Relaxed structures: AuAg

One point defect at a time was put into AuAg: Au-on-Ag antisite; Au vacancy; Ar interstitial. The perfect cell has 36 atoms. Its lattice was held, and the atoms relaxed.

AuAg (P-3m1), relaxed in r2SCAN:
{"group": "P-3m1", "cell": {"a": 2.879, "c": 9.688}, "sites": [["Ag", "2d", "1/3", "2/3", 0.8777], ["Au", "2d", "1/3", "2/3", 0.371]]}

AuAg (P-3m1), relaxed in PBEsol:
{"group": "P-3m1", "cell": {"a": 2.852, "c": 9.547}, "sites": [["Ag", "2d", "1/3", "2/3", 0.1228], ["Au", "2d", "1/3", "2/3", 0.6283]]}

A neutral Au-on-Ag antisite in AuAg (P-3m1), 36-atom cell, relaxed in r2SCAN:
{"group": "R3m", "cell": {"a": 8.638, "c": 29.064}, "sites": [["Ag", "3a", 0, 0, 0.4037], ["Ag", "3a", 0, 0, 0.7368], ["Ag", "9b", 0.1107, 0.2213, 0.8186], ["Ag", "9b", 0.1109, 0.5555, 0.8188], ["Ag", "9b", 0.111, 0.5555, 0.1519], ["Ag", "18c", 0.0006, 0.3336, 0.4037], ["Au", "3a", 0, 0, 0.0711], ["Au", "3a", 0, 0, 0.2351], ["Au", "3a", 0, 0, 0.5678], ["Au", "3a", 0, 0, 0.9017], ["Au", "9b", 0.1107, 0.5553, 0.6539], ["Au", "9b", 0.1109, 0.2218, 0.6537], ["Au", "9b", 0.1111, 0.2222, 0.3209], ["Au", "18c", 0.0002, 0.3334, 0.9014]]}

A neutral Au-on-Ag antisite in AuAg (P-3m1), 36-atom cell, relaxed in PBEsol:
{"group": "R3m", "cell": {"a": 8.557, "c": 28.641}, "sites": [["Ag", "3a", 0, 0, 0.2632], ["Ag", "3a", 0, 0, 0.5964], ["Ag", "9b", 0.2216, 0.1108, 0.1812], ["Ag", "9b", 0.2222, 0.4443, 0.1813], ["Ag", "9b", 0.2222, 0.4444, 0.5145], ["Ag", "18c", 0.0002, 0.3338, 0.9298], ["Au", "3a", 0, 0, 0.0981], ["Au", "3a", 0, 0, 0.4319], ["Au", "3a", 0, 0, 0.7647], ["Au", "3a", 0, 0, 0.9294], ["Au", "9b", 0.2218, 0.1109, 0.3464], ["Au", "9b", 0.222, 0.444, 0.6796], ["Au", "9b", 0.2222, 0.4444, 0.3461], ["Au", "18c", 0.0001, 0.3332, 0.765]]}

A neutral Au vacancy in AuAg (P-3m1), 36-atom cell, relaxed in r2SCAN:
{"group": "R3m", "cell": {"a": 8.638, "c": 29.064}, "sites": [["Ag", "3a", 0, 0, 0.0696], ["Ag", "3a", 0, 0, 0.4039], ["Ag", "3a", 0, 0, 0.7376], ["Ag", "9b", 0.1098, 0.5549, 0.1522], ["Ag", "9b", 0.1102, 0.2204, 0.8198], ["Ag", "9b", 0.1109, 0.5554, 0.8191], ["Ag", "18c", 0.0001, 0.3336, 0.7369], ["Au", "3a", 0, 0, 0.2348], ["Au", "3a", 0, 0, 0.5681], ["Au", "9b", 0.1099, 0.2199, 0.9858], ["Au", "9b", 0.1107, 0.5553, 0.3206], ["Au", "9b", 0.111, 0.5555, 0.987], ["Au", "18c", 0.0073, 0.3406, 0.5682]]}

A neutral Au vacancy in AuAg (P-3m1), 36-atom cell, relaxed in PBEsol:
{"group": "R3m", "cell": {"a": 8.557, "c": 28.641}, "sites": [["Ag", "3a", 0, 0, 0.2625], ["Ag", "3a", 0, 0, 0.5964], ["Ag", "3a", 0, 0, 0.9305], ["Ag", "9b", 0.2205, 0.1103, 0.1801], ["Ag", "9b", 0.2216, 0.4433, 0.1811], ["Ag", "9b", 0.2221, 0.4443, 0.5141], ["Ag", "18c", 0.0002, 0.3335, 0.5965], ["Au", "3a", 0, 0, 0.4317], ["Au", "3a", 0, 0, 0.7649], ["Au", "9b", 0.22, 0.11, 0.0143], ["Au", "9b", 0.222, 0.444, 0.0129], ["Au", "9b", 0.2221, 0.4442, 0.3466], ["Au", "18c", 0, 0.3269, 0.0982]]}

A neutral Ar interstitial in AuAg (P-3m1), 36-atom cell, relaxed in r2SCAN:
{"group": "C2", "cell": {"a": 14.962, "b": 8.638, "c": 10.896, "beta": 117.24}, "sites": [["Ag", "4c", 0.071, 0.333, 0.3819], ["Ag", "4c", 0.0711, 0.6708, 0.3821], ["Ag", "4c", 0.0792, 0.0017, 0.3411], ["Ag", "4c", 0.095, 0.5019, 0.6208], ["Ag", "4c", 0.1189, 0.8038, 0.6587], ["Ag", "4c", 0.1192, 0.2001, 0.6592], ["Ag", "4c", 0.2371, 0.1697, 0.379], ["Ag", "4c", 0.2371, 0.834, 0.3793], ["Ag", "4c", 0.2399, 0.5019, 0.382], ["Ar", "2b", 0, 0.0025, 0.5], ["Au", "4c", 0.0656, 0.5019, 0.8672], ["Au", "4c", 0.0664, 0.8296, 0.8715], ["Au", "4c", 0.0664, 0.174, 0.8715], ["Au", "4c", 0.0971, 0.0019, 0.111], ["Au", "4c", 0.0991, 0.3372, 0.1327], ["Au", "4c", 0.0992, 0.6667, 0.1328], ["Au", "4c", 0.2387, 0.0018, 0.8715], ["Au", "4c", 0.243, 0.6618, 0.8888], ["Au", "4c", 0.2431, 0.342, 0.8892]]}

A neutral Ar interstitial in AuAg (P-3m1), 36-atom cell, relaxed in PBEsol:
{"group": "C2", "cell": {"a": 14.822, "b": 8.557, "c": 10.75, "beta": 117.36}, "sites": [["Ag", "4c", 0.0709, 0.333, 0.8809], ["Ag", "4c", 0.0709, 0.9966, 0.8809], ["Ag", "4c", 0.0796, 0.6648, 0.8445], ["Ag", "4c", 0.0954, 0.1648, 0.122], ["Ag", "4c", 0.1174, 0.8618, 0.1553], ["Ag", "4c", 0.1176, 0.4677, 0.1555], ["Ag", "4c", 0.2367, 0.4968, 0.8779], ["Ag", "4c", 0.2367, 0.8327, 0.878], ["Ag", "4c", 0.2391, 0.1648, 0.8809], ["Ar", "2a", 0, 0.6646, 0], ["Au", "4c", 0.0664, 0.1648, 0.3691], ["Au", "4c", 0.0668, 0.4937, 0.3716], ["Au", "4c", 0.0669, 0.8359, 0.3716], ["Au", "4c", 0.0972, 0.6648, 0.6128], ["Au", "4c", 0.0986, 0.3298, 0.6309], ["Au", "4c", 0.0986, 0.9998, 0.6309], ["Au", "4c", 0.2379, 0.6648, 0.3716], ["Au", "4c", 0.2422, 0.0042, 0.3872], ["Au", "4c", 0.2422, 0.3253, 0.3873]]}
